Relaxed structures from a DFT study of SiGe (F-43m) with Sn on 3.12% of the Si sites (7.3×10²⁰ cm⁻³); ordered alloy, periodic array of neutral dopants, at the undoped r2SCAN lattice

They can include metastable forms, forms that only their symmetry keeps from distorting, and reference structures, such as a clean host or a free molecule. Many lattices were held, and may come from another functional.

A doped cell (32 Ge, 31 Si and 1 Sn atoms), relaxed in r2SCAN on the undoped crystal's lattice:
64
Lattice="11.0936 0 0 0 11.0936 0 0 0 11.0936" pbc="T T T"
Ge 8.321 2.775 -0.001
Ge 2.777 8.321 -0.001
Si 1.39 1.39 1.387
Si 6.932 1.361 1.358
Si 4.138 4.162 1.356
Si 9.736 4.165 1.358
Si 1.39 6.936 1.385
Si 6.941 6.964 1.36
Si 4.163 9.707 1.384
Si 9.712 9.713 1.383
Ge 5.453 2.682 2.675
Ge 8.418 5.643 2.678
Ge 8.322 0.001 2.772
Ge 0.001 2.776 2.774
Ge 2.776 5.547 2.772
Ge 0.015 8.337 2.771
Ge 5.549 8.321 2.774
Ge 2.763 11.082 2.771
Si 4.138 1.362 4.156
Si 9.735 1.361 4.162
Si 1.392 4.16 4.156
Sn 6.934 4.163 4.16
Si 4.134 6.962 4.162
Si 9.736 6.961 4.156
Si 1.39 9.708 4.157
Si 6.938 9.707 4.157
Ge 5.556 0.003 5.542
Ge 2.775 2.775 5.544
Ge 0.007 5.547 5.54
Ge 2.762 8.338 5.546
Ge 8.322 8.321 5.545
Ge 0.019 11.079 5.545
Ge 8.419 2.682 5.641
Ge 5.451 5.646 5.643
Si 1.39 1.387 6.933
Si 1.389 6.936 6.932
Si 4.164 9.713 6.931
Si 9.711 9.707 6.931
Si 6.941 1.363 6.959
Si 4.135 4.164 6.958
Si 9.739 4.162 6.957
Si 6.932 6.962 6.959
Ge 2.776 0.002 8.318
Ge 0.016 2.775 8.333
Ge 5.55 2.776 8.319
Ge 2.762 5.549 8.334
Ge 8.322 5.547 8.318
Ge 0.001 8.32 8.318
Ge 5.548 8.337 8.333
Ge 8.325 11.081 8.332
Si 4.162 1.388 9.704
Si 9.71 1.388 9.708
Si 1.39 4.161 9.705
Si 6.937 4.161 9.704
Si 4.164 6.935 9.707
Si 9.709 6.935 9.704
Si 1.39 9.707 9.705
Si 6.937 9.708 9.704
Ge 0.007 0.006 11.092
Ge 2.763 2.776 11.079
Ge 0.018 5.548 11.076
Ge 5.557 5.549 11.091
Ge 8.325 8.338 11.079
Ge 5.549 11.079 11.075
